Relaxed structures: LaAlO3

In LaAlO3, every La atom was replaced by Y or In. Each began in the structure of LaAlO3, and the atoms and the lattice relaxed within its symmetry.

InAlO3 (I4/mcm), unstable to distortion according to a learned potential, relaxed in PBEsol (VASP):
{"group": "I4/mcm", "cell": {"a": 5.252, "c": 7.192}, "sites": [["Al", "4c", 0, 0, 0], ["In", "4b", 0, 0.5, 0.25], ["O", "4a", 0, 0, 0.25], ["O", "8h", 0.1745, 0.3255, 0]]}

InAlO3 (I4/mcm), held on the lattice of LaAlO3, relaxed in PBEsol (VASP):
{"group": "I4/mcm", "cell": {"a": 5.329, "c": 7.593}, "sites": [["Al", "4c", 0, 0, 0], ["In", "4b", 0, 0.5, 0.25], ["O", "4a", 0, 0, 0.25], ["O", "8h", 0.1736, 0.3264, 0]]}
